Relaxed structures: Ca3In2As4

One point defect at a time was put into Ca3In2As4: Ca vacancy (10-fold site); In-on-As antisite (6-fold site); As vacancy (7-fold site). The perfect cell has 36 atoms. Its lattice was held, and the atoms relaxed.

A neutral Ca vacancy (10-fold site) in Ca3In2As4 (Pnnm), 36-atom cell, spin-polarized, relaxed in PBEsol (VASP):
35
Lattice="4.3258 6.5175 0 4.3258 -6.5175 0 0 0 -16.0372" pbc="T T T"
Ca 4.326 -0.024 -16.02
As 2.168 1.614 -14.928
As 6.484 1.614 -14.928
In 2.175 -2.268 -14.633
In 6.476 -2.268 -14.633
As 4.326 5.157 -13.281
As 4.326 -1.38 -13.233
Ca 4.326 -4.682 -12.927
Ca 4.326 1.857 -12.915
Ca 2.145 -1.417 -11.142
Ca 6.506 -1.417 -11.142
As 2.159 1.848 -10.783
As 6.493 1.848 -10.783
In 4.326 -5.597 -9.426
In 4.326 0.924 -9.437
As 4.326 -1.708 -9.204
As 4.326 4.823 -9.13
Ca 2.172 -3.257 -7.985
Ca 6.479 -3.257 -7.985
As 4.326 -4.869 -6.859
As 4.326 1.674 -6.87
In 4.326 -0.987 -6.585
In 4.326 5.518 -6.467
As 2.196 -1.875 -5.241
As 6.456 -1.875 -5.241
Ca 2.16 1.362 -4.859
Ca 6.492 1.362 -4.859
Ca 4.326 -1.88 -3.113
As 4.326 -4.971 -2.769
As 4.326 1.188 -2.725
In 2.251 2.387 -1.503
In 6.401 2.387 -1.503
As 2.126 -1.539 -1.152
As 6.525 -1.539 -1.152
Ca 4.326 -6.467 -0.126

A neutral In-on-As antisite (6-fold site) in Ca3In2As4 (Pnnm), 36-atom cell, spin-polarized, relaxed in PBEsol (VASP):
36
Lattice="4.3258 6.5175 0 4.3258 -6.5175 0 0 0 -16.0372" pbc="T T T"
Ca 0.172 0.096 -15.902
Ca 4.153 0.096 -15.902
As 2.163 1.923 -15.006
As 6.489 1.521 -14.818
In 6.489 -1.937 -14.679
In 2.163 -2.363 -14.539
As 4.275 -1.35 -13.185
As 4.377 5.167 -13.185
Ca 4.365 -4.579 -12.876
Ca 4.286 1.939 -12.876
Ca 2.163 -1.359 -11.11
Ca 6.489 -1.389 -11.146
As 2.163 1.816 -10.757
As 6.489 1.813 -10.784
In 4.315 -5.609 -9.427
In 4.336 0.908 -9.427
As 4.333 -1.73 -9.165
As 4.319 4.787 -9.165
Ca 2.163 3.208 -8.021
Ca 6.489 3.221 -8.016
As 4.316 -4.851 -6.84
As 4.336 1.666 -6.84
In 4.361 -0.967 -6.621
In 4.29 5.551 -6.621
As 6.489 -1.951 -5.268
As 2.163 -1.862 -5.318
Ca 6.489 1.21 -4.855
Ca 2.163 1.329 -4.874
Ca 4.187 -2.043 -3.275
Ca 4.464 4.475 -3.275
As 4.281 -5.316 -2.691
As 4.371 1.202 -2.691
In 2.163 2.456 -1.625
In 6.489 -1.166 -1.455
In 6.489 2.242 -1.349
As 2.163 -1.637 -1.121

A neutral As vacancy (7-fold site) in Ca3In2As4 (Pnnm), 36-atom cell, spin-polarized, relaxed in PBEsol (VASP):
35
Lattice="4.3258 6.5175 0 4.3258 -6.5175 0 0 0 -16.0372" pbc="T T T"
Ca 4.326 -0.1 -16.005
As 2.159 1.531 -14.876
As 6.493 1.531 -14.876
In 1.841 -2.25 -14.463
In 6.811 -2.25 -14.463
As 4.326 -1.485 -13.305
Ca 4.326 -4.393 -12.975
Ca 4.326 1.586 -12.925
Ca 2.258 -1.415 -11.164
Ca 6.394 -1.415 -11.164
As 2.162 1.811 -10.832
As 6.489 1.811 -10.832
In 4.326 -5.602 -9.487
In 4.326 0.954 -9.437
As 4.326 4.788 -9.286
As 4.326 -1.68 -9.143
Ca 2.161 3.249 -8.034
Ca 6.49 3.249 -8.034
As 4.326 -4.835 -6.91
As 4.326 1.712 -6.873
In 4.326 5.574 -6.654
In 4.326 -0.921 -6.57
As 2.145 -1.81 -5.26
As 6.506 -1.81 -5.26
Ca 2.154 1.418 -4.87
Ca 6.498 1.418 -4.87
Ca 4.326 -1.845 -3.086
Ca 4.326 4.665 -3.128
As 4.326 -5.012 -2.78
As 4.326 1.392 -2.769
In 2.193 2.33 -1.381
In 6.459 2.33 -1.381
As 2.112 -1.585 -1.106
As 6.539 -1.585 -1.106
Ca 4.326 -6.426 -0.109
